Relaxed structures: VCu5

In VCu5, a fraction x of the V atoms was replaced by Mo. Every composition used one cell of 12 atoms with 2 of these sites, and the atoms and the lattice relaxed.

VCu5 (P2/m), spin-polarized, relaxed in r2SCAN (VASP):
{"group": "P2/m", "cell": {"a": 3.73, "b": 3.645, "c": 5.686, "beta": 109.11}, "sites": [["Cu", "1e", 0.5, 0.5, 0], ["Cu", "2m", 0.3316, 0, 0.6631], ["Cu", "2n", 0.1708, 0.5, 0.3412], ["V", "1a", 0, 0, 0]]}

VCu5 (P2/m), spin-polarized, relaxed in PBEsol (VASP):
{"group": "P2/m", "cell": {"a": 3.701, "b": 3.587, "c": 5.68, "beta": 109.0}, "sites": [["Cu", "1e", 0.5, 0.5, 0], ["Cu", "2m", 0.3325, 0, 0.665], ["Cu", "2n", 0.1691, 0.5, 0.3383], ["V", "1a", 0, 0, 0]]}

VMoCu10 (C2/m), spin-polarized, relaxed in PBEsol (VASP):
{"group": "C2/m", "cell": {"a": 7.518, "b": 7.156, "c": 5.698, "beta": 109.27}, "sites": [["Cu", "4e", 0.25, 0.25, 0], ["Cu", "4i", 0.1655, 0.5, 0.6648], ["Cu", "4i", 0.1664, 0, 0.6625], ["Cu", "8j", 0.0851, 0.2518, 0.3409], ["Mo", "2a", 0, 0, 0], ["V", "2b", 0, 0.5, 0]]}

MoCu5 (P2/m), relaxed in r2SCAN (VASP):
{"group": "P2/m", "cell": {"a": 4.245, "b": 4.245, "c": 4.614, "beta": 117.37}, "sites": [["Cu", "1e", 0.5, 0.5, 0], ["Cu", "2m", 0.3299, 0, 0.66], ["Cu", "2n", 0.1725, 0.5, 0.3451], ["Mo", "1a", 0, 0, 0]]}

MoCu5 (P2/m), relaxed in PBEsol (VASP):
{"group": "P2/m", "cell": {"a": 4.228, "b": 4.235, "c": 4.588, "beta": 117.43}, "sites": [["Cu", "1e", 0.5, 0.5, 0], ["Cu", "2m", 0.3298, 0, 0.6594], ["Cu", "2n", 0.1721, 0.5, 0.3444], ["Mo", "1a", 0, 0, 0]]}
